Relaxed structures: HfSi2O6

In HfSi2O6 at 5 GPa, every Hf atom was replaced by Ti, Zr or Sn. Each began in the structure of HfSi2O6, and the atoms and the lattice relaxed at 5 GPa within its symmetry.

TiSi2O6 (C222), at 5 GPa, relaxed in r2SCAN (VASP):
{"group": "C222", "cell": {"a": 5.068, "b": 9.223, "c": 5.762}, "sites": [["O", "4h", 0, 0.2183, 0.5], ["O", "8l", 0.2078, 0.3904, 0.1789], ["Si", "4k", 0.25, 0.25, 0.3399], ["Ti", "2b", 0, 0.5, 0]]}

TiSi2O6 (C222), at 5 GPa, relaxed in PBEsol (VASP):
{"group": "C222", "cell": {"a": 5.082, "b": 9.236, "c": 5.776}, "sites": [["O", "4h", 0, 0.2162, 0.5], ["O", "8l", 0.2065, 0.3907, 0.1784], ["Si", "4k", 0.25, 0.25, 0.3397], ["Ti", "2b", 0, 0.5, 0]]}

ZrSi2O6 (C222), at 5 GPa, relaxed in r2SCAN (VASP):
{"group": "C222", "cell": {"a": 5.101, "b": 9.676, "c": 5.93}, "sites": [["O", "4h", 0, 0.2287, 0.5], ["O", "8l", 0.2216, 0.3851, 0.1872], ["Si", "4k", 0.25, 0.25, 0.3424], ["Zr", "2b", 0, 0.5, 0]]}

ZrSi2O6 (C222), at 5 GPa, relaxed in PBEsol (VASP):
{"group": "C222", "cell": {"a": 5.117, "b": 9.669, "c": 5.945}, "sites": [["O", "4h", 0, 0.2269, 0.5], ["O", "8l", 0.2204, 0.3857, 0.1866], ["Si", "4k", 0.25, 0.25, 0.3423], ["Zr", "2b", 0, 0.5, 0]]}

SnSi2O6 (C222), at 5 GPa, relaxed in r2SCAN (VASP):
{"group": "C222", "cell": {"a": 5.147, "b": 9.136, "c": 5.826}, "sites": [["O", "4h", 0, 0.2405, 0.5], ["O", "8l", 0.2449, 0.3947, 0.1842], ["Si", "4k", 0.25, 0.25, 0.3401], ["Sn", "2b", 0, 0.5, 0]]}

SnSi2O6 (C222), at 5 GPa, relaxed in PBEsol (VASP):
{"group": "C222", "cell": {"a": 5.172, "b": 9.089, "c": 5.834}, "sites": [["O", "4h", 0, 0.2414, 0.5], ["O", "8l", 0.2485, 0.3967, 0.1837], ["Si", "4k", 0.25, 0.25, 0.3396], ["Sn", "2b", 0, 0.5, 0]]}
